Crystal record: Hf2TiO6 (C2/m)

Hf2TiO6 was built from ZrO2 (C2/m) by replacing Zr by Hf, then replacing 33.3% of the Hf by Ti in an ordered pattern.

Structure relaxed by r2SCAN in our DFT code. Also run on that structure: the hybrid HSE06 (VASP). Relaxed separately: PBEsol (our DFT code).

Computing times, on virtual CPUs of a shared AMD EPYC server
Method | k-points | One run
r2SCAN (our DFT code) | 6×6×5 | 49 s on 1 CPU
PBEsol (our DFT code) | 6×6×5 | 31 s on 1 CPU
r2SCAN+D3(BJ)-ATM (our DFT code) | 6×6×5 | 70 s on 1 CPU
MS0 (VASP) | 6×6×5 | not given
HSE06 (VASP) | 3×3×3 | not given
DD-RSH-CAM (our DFT code) | 3×3×3 | 51 s on 1 CPU
One run is the wall time to compute the 9-atom cell from scratch, at fixed geometry with those k-points, plus any analysis of its bands, orbitals and charges, which differs between methods. One run of DD-RSH-CAM (our DFT code) leaves out the run for its permittivity.

The crystal is monoclinic (C2/m). Its primitive cell in POSCAR format:
Hf2TiO6
1.0
3.0704 -4.3272 0.052
3.0704 4.3272 0.052
-2.9085 0 4.5391
O Ti Hf
6 1 2
Direct
0.1738 0.1738 0.7861
0.8262 0.8262 0.2139
0.0392 0.3677 0.2798
0.9608 0.6323 0.7202
0.6323 0.9608 0.7202
0.3677 0.0392 0.2798
0 0 0
0.8134 0.1866 0.5
0.1866 0.8134 0.5

Hf has 6 O at 2.03 to 2.14 Å; Ti has 6 O at 1.94 to 1.97 Å.

Property | r2SCAN | HSE06 | PBEsol
Band gap (eV) | 3.42 | 4.65 | 3.01
Formation energy (eV/atom) | −3.537 | n/a | −3.320
Volume per atom (Å³) | 13.55 | n/a | 13.45
Mean static permittivity | 21.8 | n/a | 23.0
Bulk modulus (GPa) | n/a | n/a | 147
Harmonic-mean electron mass (m_e) | 1.859 | n/a | 1.699

In r2SCAN the gap is indirect; the valence edge is mainly O p; the conduction edge is mainly Ti d. The hybrid DD-RSH-CAM in our DFT code disagrees on the band gap, giving 6.31 eV.

At 0 K, r2SCAN finds no imaginary vibration at the zone centre. Its r2SCAN energy of mixing from HfO2 and TiO2 in the C2/m structure is +11 meV/atom.